Relaxed structures: B2PSb

In B2PSb, one Sb atom in 7 was replaced by Si, Ge or Se. All runs used one cell of 28 atoms, in which the atoms and the lattice relaxed.

B2PSb (R3m), relaxed in r2SCAN-L (VASP):
{"group": "R3m", "cell": {"a": 3.471, "c": 17.086}, "sites": [["B", "3a", 0, 0, 0.5097], ["B", "3a", 0, 0, 0.9917], ["P", "3a", 0, 0, 0.6227], ["Sb", "3a", 0, 0, 0.1258]]}

B2PSb (R3m), relaxed in LAK (VASP):
{"group": "R3m", "cell": {"a": 3.501, "c": 17.222}, "sites": [["B", "3a", 0, 0, 0.0084], ["B", "3a", 0, 0, 0.4901], ["P", "3a", 0, 0, 0.3776], ["Sb", "3a", 0, 0, 0.8739]]}

B2PSb (R3m), relaxed in HSE06 (VASP):
{"group": "R3m", "cell": {"a": 3.454, "c": 17.004}, "sites": [["B", "3a", 0, 0, 0.0083], ["B", "3a", 0, 0, 0.4904], ["P", "3a", 0, 0, 0.3771], ["Sb", "3a", 0, 0, 0.8742]]}

Si substituting for Sb in B2PSb (R3m), 1 in 7, relaxed in r2SCAN (VASP):
{"group": "R3", "cell": {"a": 9.058, "c": 17.01}, "sites": [["B", "3a", 0, 0, 0.0014], ["B", "3a", 0, 0, 0.51], ["B", "9b", 0.0433, 0.8239, 0.1743], ["B", "9b", 0.0468, 0.8086, 0.6573], ["B", "9b", 0.1424, 0.429, 0.9915], ["B", "9b", 0.1455, 0.4288, 0.5114], ["P", "3a", 0, 0, 0.6225], ["P", "9b", 0.0465, 0.8114, 0.2878], ["P", "9b", 0.1446, 0.4303, 0.6245], ["Sb", "9b", 0.0508, 0.8082, 0.7914], ["Sb", "9b", 0.142, 0.4239, 0.1253], ["Si", "3a", 0, 0, 0.1255]]}

Si substituting for Sb in B2PSb (R3m), 1 in 7, relaxed in PBEsol (VASP):
{"group": "R3", "cell": {"a": 9.02, "c": 16.966}, "sites": [["B", "3a", 0, 0, 0.001], ["B", "3a", 0, 0, 0.5101], ["B", "9b", 0.0432, 0.824, 0.1745], ["B", "9b", 0.0467, 0.8084, 0.6572], ["B", "9b", 0.1423, 0.4289, 0.9915], ["B", "9b", 0.1456, 0.4288, 0.5116], ["P", "3a", 0, 0, 0.6228], ["P", "9b", 0.0465, 0.8114, 0.2881], ["P", "9b", 0.1449, 0.4306, 0.6248], ["Sb", "9b", 0.0509, 0.8081, 0.7911], ["Sb", "9b", 0.1421, 0.4237, 0.1251], ["Si", "3a", 0, 0, 0.125]]}

Si substituting for Sb in B2PSb (R3m), 1 in 7, relaxed in r2SCAN-L (VASP):
{"group": "R3", "cell": {"a": 9.063, "c": 17.014}, "sites": [["B", "3a", 0, 0, 0.4901], ["B", "3a", 0, 0, 0.9982], ["B", "9b", 0.0466, 0.2376, 0.6751], ["B", "9b", 0.0501, 0.2379, 0.1553], ["B", "9b", 0.1419, 0.7134, 0.0093], ["B", "9b", 0.1575, 0.7099, 0.4926], ["P", "3a", 0, 0, 0.3775], ["P", "9b", 0.0476, 0.2364, 0.0421], ["P", "9b", 0.1448, 0.7131, 0.3789], ["Sb", "9b", 0.0515, 0.2428, 0.5414], ["Sb", "9b", 0.1415, 0.7174, 0.8753], ["Si", "3a", 0, 0, 0.8745]]}

Si substituting for Sb in B2PSb (R3m), 1 in 7, relaxed in LAK (VASP):
{"group": "R3", "cell": {"a": 9.136, "c": 17.139}, "sites": [["B", "3a", 0, 0, 0.0015], ["B", "3a", 0, 0, 0.51], ["B", "9b", 0.0433, 0.8242, 0.1742], ["B", "9b", 0.0468, 0.8087, 0.6573], ["B", "9b", 0.1424, 0.4291, 0.9915], ["B", "9b", 0.1455, 0.4288, 0.5115], ["P", "3a", 0, 0, 0.6222], ["P", "9b", 0.0465, 0.8116, 0.2875], ["P", "9b", 0.1445, 0.4301, 0.6243], ["Sb", "9b", 0.0508, 0.8081, 0.7917], ["Sb", "9b", 0.142, 0.4239, 0.1255], ["Si", "3a", 0, 0, 0.126]]}

Si substituting for Sb in B2PSb (R3m), 1 in 7, relaxed in HSE06 (VASP):
{"group": "R3", "cell": {"a": 9.019, "c": 16.948}, "sites": [["B", "3a", 0, 0, 0.4901], ["B", "3a", 0, 0, 0.999], ["B", "9b", 0.0468, 0.2378, 0.675], ["B", "9b", 0.05, 0.2379, 0.1554], ["B", "9b", 0.1418, 0.7134, 0.0092], ["B", "9b", 0.1569, 0.7101, 0.4923], ["P", "3a", 0, 0, 0.3773], ["P", "9b", 0.0476, 0.2362, 0.042], ["P", "9b", 0.1447, 0.7132, 0.3787], ["Sb", "9b", 0.0515, 0.2427, 0.5415], ["Sb", "9b", 0.1415, 0.7174, 0.8754], ["Si", "3a", 0, 0, 0.8748]]}

Ge substituting for Sb in B2PSb (R3m), 1 in 7, relaxed in r2SCAN (VASP):
{"group": "R3", "cell": {"a": 9.077, "c": 17.046}, "sites": [["B", "3a", 0, 0, 0.5101], ["B", "3a", 0, 0, 0.9988], ["B", "9b", 0.0444, 0.8203, 0.1751], ["B", "9b", 0.0471, 0.8088, 0.6576], ["B", "9b", 0.1425, 0.4288, 0.9916], ["B", "9b", 0.1447, 0.4286, 0.5111], ["Ge", "3a", 0, 0, 0.1248], ["P", "3a", 0, 0, 0.6226], ["P", "9b", 0.0468, 0.811, 0.2882], ["P", "9b", 0.1444, 0.4302, 0.6241], ["Sb", "9b", 0.0501, 0.8083, 0.7916], ["Sb", "9b", 0.1423, 0.4247, 0.1253]]}

Ge substituting for Sb in B2PSb (R3m), 1 in 7, relaxed in PBEsol (VASP):
{"group": "R3", "cell": {"a": 9.04, "c": 16.998}, "sites": [["B", "3a", 0, 0, 0.5102], ["B", "3a", 0, 0, 0.9986], ["B", "9b", 0.0442, 0.8206, 0.1753], ["B", "9b", 0.047, 0.8087, 0.6575], ["B", "9b", 0.1425, 0.4287, 0.9915], ["B", "9b", 0.1448, 0.4286, 0.5113], ["Ge", "3a", 0, 0, 0.1243], ["P", "3a", 0, 0, 0.6229], ["P", "9b", 0.0469, 0.811, 0.2884], ["P", "9b", 0.1446, 0.4304, 0.6244], ["Sb", "9b", 0.0501, 0.8083, 0.7913], ["Sb", "9b", 0.1424, 0.4246, 0.125]]}

Ge substituting for Sb in B2PSb (R3m), 1 in 7, relaxed in r2SCAN-L (VASP):
{"group": "R3", "cell": {"a": 9.083, "c": 17.055}, "sites": [["B", "3a", 0, 0, 0.51], ["B", "3a", 0, 0, 0.9988], ["B", "9b", 0.0444, 0.8201, 0.1751], ["B", "9b", 0.0471, 0.8088, 0.6577], ["B", "9b", 0.1425, 0.4288, 0.9916], ["B", "9b", 0.1447, 0.4286, 0.5111], ["Ge", "3a", 0, 0, 0.1247], ["P", "3a", 0, 0, 0.6226], ["P", "9b", 0.0468, 0.811, 0.2882], ["P", "9b", 0.1444, 0.4301, 0.624], ["Sb", "9b", 0.0501, 0.8084, 0.7916], ["Sb", "9b", 0.1423, 0.4248, 0.1253]]}

Ge substituting for Sb in B2PSb (R3m), 1 in 7, relaxed in LAK (VASP):
{"group": "R3", "cell": {"a": 9.159, "c": 17.183}, "sites": [["B", "3a", 0, 0, 0.5102], ["B", "3a", 0, 0, 0.9985], ["B", "9b", 0.0445, 0.8201, 0.1752], ["B", "9b", 0.0472, 0.8088, 0.6577], ["B", "9b", 0.1426, 0.4289, 0.9915], ["B", "9b", 0.1446, 0.4286, 0.5112], ["Ge", "3a", 0, 0, 0.1251], ["P", "3a", 0, 0, 0.6223], ["P", "9b", 0.0468, 0.8111, 0.288], ["P", "9b", 0.1442, 0.4299, 0.6237], ["Sb", "9b", 0.0501, 0.8083, 0.7919], ["Sb", "9b", 0.1423, 0.4248, 0.1255]]}

Ge substituting for Sb in B2PSb (R3m), 1 in 7, relaxed in HSE06 (VASP):
{"group": "R3", "cell": {"a": 9.04, "c": 16.984}, "sites": [["B", "3a", 0, 0, 0.0016], ["B", "3a", 0, 0, 0.49], ["B", "9b", 0.0471, 0.2379, 0.675], ["B", "9b", 0.0494, 0.238, 0.1557], ["B", "9b", 0.1421, 0.7138, 0.0089], ["B", "9b", 0.1532, 0.7111, 0.4915], ["Ge", "3a", 0, 0, 0.8755], ["P", "3a", 0, 0, 0.3772], ["P", "9b", 0.0476, 0.2364, 0.0425], ["P", "9b", 0.1443, 0.7136, 0.3783], ["Sb", "9b", 0.0509, 0.2418, 0.5415], ["Sb", "9b", 0.1416, 0.7167, 0.8752]]}

Se substituting for Sb in B2PSb (R3m), 1 in 7, relaxed in r2SCAN (VASP):
{"group": "R3", "cell": {"a": 9.076, "c": 17.196}, "sites": [["B", "3a", 0, 0, 0.0189], ["B", "3a", 0, 0, 0.4898], ["B", "9b", 0.0485, 0.2387, 0.6747], ["B", "9b", 0.0527, 0.2406, 0.1567], ["B", "9b", 0.1426, 0.7145, 0.009], ["B", "9b", 0.152, 0.7104, 0.4886], ["P", "3a", 0, 0, 0.3774], ["P", "9b", 0.0481, 0.2377, 0.0445], ["P", "9b", 0.1444, 0.7138, 0.3763], ["Sb", "9b", 0.0519, 0.242, 0.5414], ["Sb", "9b", 0.1443, 0.7194, 0.875], ["Se", "3a", 0, 0, 0.865]]}

Se substituting for Sb in B2PSb (R3m), 1 in 7, relaxed in PBEsol (VASP):
{"group": "R3", "cell": {"a": 9.044, "c": 17.074}, "sites": [["B", "3a", 0, 0, 0.5103], ["B", "3a", 0, 0, 0.9867], ["B", "9b", 0.0435, 0.8192, 0.1769], ["B", "9b", 0.0473, 0.8093, 0.6572], ["B", "9b", 0.1428, 0.4285, 0.9917], ["B", "9b", 0.1459, 0.4267, 0.5107], ["P", "3a", 0, 0, 0.6228], ["P", "9b", 0.0467, 0.8114, 0.29], ["P", "9b", 0.1432, 0.4283, 0.6234], ["Sb", "9b", 0.0523, 0.8111, 0.7912], ["Sb", "9b", 0.1429, 0.4251, 0.1251], ["Se", "3a", 0, 0, 0.1318]]}

Se substituting for Sb in B2PSb (R3m), 1 in 7, relaxed in r2SCAN-L (VASP):
{"group": "R3", "cell": {"a": 9.081, "c": 17.228}, "sites": [["B", "3a", 0, 0, 0.0209], ["B", "3a", 0, 0, 0.4899], ["B", "9b", 0.0488, 0.2389, 0.6746], ["B", "9b", 0.0529, 0.241, 0.1569], ["B", "9b", 0.1426, 0.7146, 0.0088], ["B", "9b", 0.1515, 0.7105, 0.4882], ["P", "3a", 0, 0, 0.3774], ["P", "9b", 0.0481, 0.2374, 0.0447], ["P", "9b", 0.1443, 0.714, 0.3761], ["Sb", "9b", 0.0523, 0.2421, 0.5414], ["Sb", "9b", 0.1443, 0.7196, 0.875], ["Se", "3a", 0, 0, 0.8646]]}

Se substituting for Sb in B2PSb (R3m), 1 in 7, relaxed in LAK (VASP):
{"group": "R3", "cell": {"a": 9.15, "c": 17.384}, "sites": [["B", "3a", 0, 0, 0.5102], ["B", "3a", 0, 0, 0.9779], ["B", "9b", 0.0437, 0.8189, 0.1789], ["B", "9b", 0.0482, 0.8091, 0.6577], ["B", "9b", 0.1433, 0.4274, 0.992], ["B", "9b", 0.1452, 0.4256, 0.5097], ["P", "3a", 0, 0, 0.6223], ["P", "9b", 0.0473, 0.8109, 0.2905], ["P", "9b", 0.1447, 0.43, 0.6213], ["Sb", "9b", 0.0531, 0.8108, 0.7918], ["Sb", "9b", 0.1434, 0.4243, 0.1254], ["Se", "3a", 0, 0, 0.1376]]}

Se substituting for Sb in B2PSb (R3m), 1 in 7, relaxed in HSE06 (VASP):
{"group": "R3", "cell": {"a": 9.037, "c": 17.126}, "sites": [["B", "3a", 0, 0, 0.0192], ["B", "3a", 0, 0, 0.4901], ["B", "9b", 0.0485, 0.2388, 0.6746], ["B", "9b", 0.0529, 0.241, 0.1569], ["B", "9b", 0.1427, 0.7146, 0.0087], ["B", "9b", 0.1523, 0.7103, 0.4888], ["P", "3a", 0, 0, 0.3772], ["P", "9b", 0.0481, 0.2377, 0.0444], ["P", "9b", 0.1443, 0.7139, 0.3762], ["Sb", "9b", 0.0521, 0.242, 0.5416], ["Sb", "9b", 0.1444, 0.7195, 0.875], ["Se", "3a", 0, 0, 0.865]]}
